Crystal record: Al2Si2S5O (Cm)

Al2Si2S5O was derived from AlSiO3 (P-31m) by replacing 83.3% of the O by S in an ordered pattern.

How was it computed?
The geometry is from HSE06 (420 eV cutoff) under symmetry constraints. Values from r2SCAN and the machine-learned potential SevenNet-l3i5 follow a separate relaxation.

Computing times, on virtual CPUs of a shared AMD EPYC server
Method | k-points | One run
HSE06 | 6×6×5 | 2.3 min on 2 CPUs
r2SCAN | 6×6×5 | 81 s on 1 CPU
Hartree-Fock | 3×3×3 | 1.8 min on 1 CPU
SevenNet-l3i5 | n/a | under 1 s on 1 CPU
One run is the wall time to compute the 10-atom cell from scratch, at fixed geometry with those k-points, plus any analysis of its bands, orbitals and charges, which differs between methods. Semilocal runs correct the energies, forces and stresses of Hartree-Fock for a coarse k-mesh, and a single run's time leaves them out.

The formation energy's elemental references include the S8 molecule.

Where are the atoms?
Monoclinic, Cm (No. 8), with a = 5.703 Å, b = 9.993 Å, c = 6.174 Å, β = 95.8°
S 4b (0.308, 0.331, 0.756), 4b (0.192, 0.180, 0.222), 2a (0.657, 0, 0.234)
O 2a (0.310, 0, 0.835)
Al 4b (0.481, 0.153, 0.979)
Si 2a (0.039, 0, 0.701), 2a (0.031, 0, 0.313)

What is known of its stability?
At 0 K, PBEsol in a DFT program finds no imaginary vibration at the zone centre. Its HSE06 energy of mixing from AlSiO3 and AlSiS3 in the P-31m structure is +74 meV/atom.

What does the calculation predict?
Property | HSE06 | r2SCAN | SevenNet-l3i5
Band gap (eV) | 2.89 | 2.35 | n/a
Formation energy (eV/atom) | −1.115 | −1.181 | −1.022
Volume per atom (Å³) | 17.50 | 17.58 | 17.86
Bulk modulus (GPa) | 84 | 85 | 66
Harmonic-mean hole mass (m_e) | n/a | 0.62 | n/a
Shear modulus (GPa) | 52 | 52 | 40

In HSE06 the gap is indirect. Hartree-Fock typically makes a semiconductor's gap 5.9 eV too wide. Hartree-Fock in a DFT program disagrees on the band gap, giving 9.26 eV.